Relaxed structures: MoVS3Te

Biaxial strain was applied to a sheet of MoVS3Te in its plane. Positive strain is tensile. Only the atoms relaxed in the strained cells.

A sheet of MoVS3Te, relaxed in PBEsol (VASP):
6
Lattice="3.2305 0 0 0 5.5719 0 0 0 16.3986" pbc="T T F"
Te 0 3.597 6.494
S 1.615 0.889 6.936
V 0 1.728 8.417
Mo 1.615 4.602 8.407
S 0 3.589 9.838
S 1.615 0.886 9.89

A sheet of MoVS3Te, -2.4% biaxial strain in its plane, spin-polarized, relaxed in PBEsol (VASP):
6
Lattice="3.1535 0 0 0 5.4389 0 0 0 16.3986" pbc="T T F"
Te 0 3.496 6.427
S 1.577 0.867 6.933
V 0 1.747 8.415
Mo 1.577 4.449 8.4
S 1.577 0.859 9.895
S 0 3.51 9.912

A sheet of MoVS3Te, -1.2% biaxial strain in its plane, spin-polarized, relaxed in PBEsol (VASP):
6
Lattice="3.1923 0 0 0 5.5058 0 0 0 16.3986" pbc="T T F"
Te 0 3.547 6.459
S 1.596 0.879 6.938
V 0 1.742 8.419
Mo 1.596 4.521 8.401
S 1.596 0.87 9.889
S 0 3.552 9.877

A sheet of MoVS3Te, +1.2% biaxial strain in its plane, spin-polarized, relaxed in PBEsol (VASP):
6
Lattice="3.2698 0 0 0 5.6395 0 0 0 16.3986" pbc="T T F"
Te 0 3.646 6.521
S 1.635 0.898 6.939
V 0 1.732 8.416
Mo 1.635 4.674 8.415
S 0 3.628 9.807
S 1.635 0.901 9.885

A sheet of MoVS3Te, +2.4% biaxial strain in its plane, spin-polarized, relaxed in PBEsol (VASP):
6
Lattice="3.3086 0 0 0 5.7064 0 0 0 16.3986" pbc="T T F"
Te 0 3.694 6.54
S 1.654 0.906 6.946
V 0 1.745 8.415
Mo 1.654 4.736 8.421
S 0 3.668 9.784
S 1.654 0.913 9.877
